Relaxed structures: LiBr

Hydrostatic pressure was applied to LiBr. The atoms and the lattice relaxed at each pressure.

LiBr (Fm-3m), relaxed in PBE (CP2K):
{"group": "Fm-3m", "cell": {"a": 5.526}, "sites": [["Br", "4b", 0, 0, 0.5], ["Li", "4a", 0, 0, 0]]}

LiBr (Fm-3m), at 0.5 GPa, relaxed in r2SCAN (VASP):
{"group": "Fm-3m", "cell": {"a": 5.426}, "sites": [["Br", "4b", 0, 0, 0.5], ["Li", "4a", 0, 0, 0]]}

LiBr (Fm-3m), at 0.5 GPa, relaxed in PBE+D3(BJ) (GPAW):
{"group": "Fm-3m", "cell": {"a": 5.358}, "sites": [["Br", "4b", 0, 0, 0.5], ["Li", "4a", 0, 0, 0]]}

LiBr (Fm-3m), at 0.5 GPa, relaxed in PBE (CP2K):
{"group": "Fm-3m", "cell": {"a": 5.491}, "sites": [["Br", "4b", 0, 0, 0.5], ["Li", "4a", 0, 0, 0]]}

LiBr (Fm-3m), at 1 GPa, relaxed in r2SCAN (VASP):
{"group": "Fm-3m", "cell": {"a": 5.4}, "sites": [["Br", "4b", 0, 0, 0.5], ["Li", "4a", 0, 0, 0]]}

LiBr (Fm-3m), at 1 GPa, relaxed in PBE+D3(BJ) (GPAW):
{"group": "Fm-3m", "cell": {"a": 5.333}, "sites": [["Br", "4b", 0, 0, 0.5], ["Li", "4a", 0, 0, 0]]}

LiBr (Fm-3m), at 1 GPa, relaxed in PBE (CP2K):
{"group": "Fm-3m", "cell": {"a": 5.459}, "sites": [["Br", "4b", 0, 0, 0.5], ["Li", "4a", 0, 0, 0]]}

LiBr (Fm-3m), at 1.5 GPa, relaxed in r2SCAN (VASP):
{"group": "Fm-3m", "cell": {"a": 5.377}, "sites": [["Br", "4b", 0, 0, 0.5], ["Li", "4a", 0, 0, 0]]}

LiBr (Fm-3m), at 1.5 GPa, relaxed in PBE+D3(BJ) (GPAW):
{"group": "Fm-3m", "cell": {"a": 5.309}, "sites": [["Br", "4b", 0, 0, 0.5], ["Li", "4a", 0, 0, 0]]}

LiBr (Fm-3m), at 1.5 GPa, relaxed in PBE (CP2K):
{"group": "Fm-3m", "cell": {"a": 5.429}, "sites": [["Br", "4b", 0, 0, 0.5], ["Li", "4a", 0, 0, 0]]}
